Orthorhombic CsAlMnO4 from first principles

The starting structure is that of CsAlTiO4 (Imm2), with Ti replaced by Mn.

VASP relaxed the atoms and the lattice in PBE+U, with PBE PAW potentials (O, Al, Mn_pv, Cs_sv), a 520 eV cutoff, Gaussian smearing of 0.05 eV, U = 3.9 eV on Mn d and 5×5×5 k-points along the computed cell's own vectors. r2SCAN was run once at that geometry, with no U, from the same starting spins. The spins are collinear and spin–orbit coupling is left out, so no moment has an orbital part. An atom's moment is the part within a sphere round it, so the atoms' moments needn't add up to the cell's. In a test, such moments on V to Ni lay typically 0.2 to 0.4 μB from measured ordered moments. In a test, a search of spin orders like the one below ended with antiparallel spins for three in four known antiferromagnets, and with parallel ones for seven in eight ferromagnets.

Computing times, on virtual CPUs of a shared Intel Xeon server
Method | k-points | Work | Runs | Total CPU time
PBE+U (VASP) | 5×5×5 | 1 cell of 14 atoms, relaxed | 9 | 4.7 h
r2SCAN (VASP) | 5×5×5 | 1 cell of 14 atoms, fixed geometry | 1 | 39 min
A total includes any relaxation, mostly from another method's geometry, and further runs for band edges, spin states, other properties or references, whose cells and meshes can differ.

A machine-learned potential finds that the relaxed structure, once disturbed, distorts and gains about 10 meV per atom or more. The PBE+U formation energy is against the pure elements, each relaxed by the same method but with no U on Mn. It includes the fitted corrections of Wang et al. (2021) that the Materials Project uses: −0.687 eV for each O and −1.668 eV for each Mn. In a test on known compounds, such values lay typically 0.05 eV per atom from measured enthalpies, and over 0.18 in one case of ten. It doesn't show whether the crystal is stable against other compounds.

The crystal is orthorhombic, Imm2 (No. 44), with a = 5.607 Å, b = 9.150 Å, c = 10.199 Å. These and the sites are of the conventional cell, and the computed one has 14 atoms.

Element | Site | Position | Spin moment in PBE+U (μB) | Spin moment in r2SCAN (μB)
O | 8e | 0.2493, 0.2309, 0.2513 | −0.04 | 0.02
O | 4d | 0, 0.2303, 0.4917 | −0.05 | 0.03
O | 2b | 0, 1/2, 0.3446 | 0.00 | 0.00
O | 2a | 0, 0, 0.6817 | −0.17 | −0.08
Al | 4d | 0, 0.3121, 0.3333 | 0.01 | 0.01
Mn | 4d | 0, 0.1962, 0.6641 | 3.11 | 2.82
Cs | 2b | 1/2, 0, 0.4370 | 0.00 | 0.00
Cs | 2a | 0, 0, 0.0533 | 0.00 | 0.00

Property | Method and value
Net spin moment of the 14-atom cell | PBE+U gives 6.00 μB, r2SCAN gives 6.00 μB
Formation energy | PBE+U gives −2.326 eV/atom
Volume | PBE+U gives 18.69 Å³ per atom

In PBE+U the state given has parallel spins, and a gap at the computed k-points. Its spins started with sizes of 5 μB on Mn. The crystal was first relaxed from a start with parallel spins, and two other patterns of signs were then tried at that geometry. The first state is the one given. The nearest other had antiparallel spins that cancel, and lay 39 meV per atom of Mn above it. An order that wasn't tried may lie lower. The relaxation kept the symmetry of the atoms and their starting spins. Any distortions of under 0.02 Å were then averaged out.